Hexagonal Pd2Pb3 from first principles

Pd2Pb3 was built from Pd2Sn3 (P63/mmc) by replacing Sn by Ge, then replacing Ge by Pb.

We optimised the atoms and lattice with plane-wave PBEsol in our DFT code, keeping the symmetry. For comparison we relaxed it with the hybrid HSE06 (our DFT code) and the machine-learned potential PET-OMAD-S.

Computing times, on virtual CPUs of a shared AMD EPYC server
Method | k-points | One run
PBEsol (our DFT code) | 9×9×3 | 36 s on 1 CPU
r2SCAN (our DFT code) | 9×9×3 | 35 s on 1 CPU
MS0 (VASP) | 9×9×3 | not given
HSE06 (our DFT code) | 9×9×3 | 44 s on 12 CPUs
PET-OMAD-S | n/a | under 1 s on 1 CPU
One run is the wall time to compute the 10-atom cell from scratch, at fixed geometry with those k-points, plus any analysis of its bands, orbitals and charges, which differs between methods.

HSE06 tends to make a metal's bands too wide and its moments too large, so a GGA is often nearer to measurement. The density of states is a broadened average over interpolated bands, and can be 20% or more from the value at the Fermi level itself.

The crystal is hexagonal (P63/mmc). Its primitive cell in extended XYZ format, in Å:
10
Lattice="2.2541 0 3.9042 -4.5081 0 0 0 -13.3441 0" pbc="T T T"
Pd -2.254 -1.962 1.301
Pd 0 -11.382 2.603
Pd 0 -8.634 2.603
Pd -2.254 -4.71 1.301
Pb 0 -3.336 0
Pb 0 -10.008 0
Pb -2.254 -7.632 1.301
Pb 0 -5.712 2.603
Pb 0 -0.96 2.603
Pb -2.254 -12.384 1.301

Formation energy (eV/atom): PBEsol gives −0.203, HSE06 gives −0.332, PET-OMAD-S gives −0.208
Volume per atom (Å³): PBEsol gives 23.49, HSE06 gives 23.98, PET-OMAD-S gives 23.57
Bulk modulus (GPa): PBEsol gives 83, HSE06 gives 76, PET-OMAD-S gives 74
Density of states at E_F (states/eV per atom): PBEsol gives 0.39, HSE06 gives 0.32
Shear modulus (GPa): PBEsol gives 23, HSE06 gives 22, PET-OMAD-S gives 17
Debye temperature from elasticity (K): PBEsol gives 163, HSE06 gives 159, PET-OMAD-S gives 141

It has no band gap in PBEsol, and the states at the Fermi level are mainly Pb p and Pd d. It has none in HSE06 either.

At 0 K, PBEsol finds no imaginary vibration at the zone centre.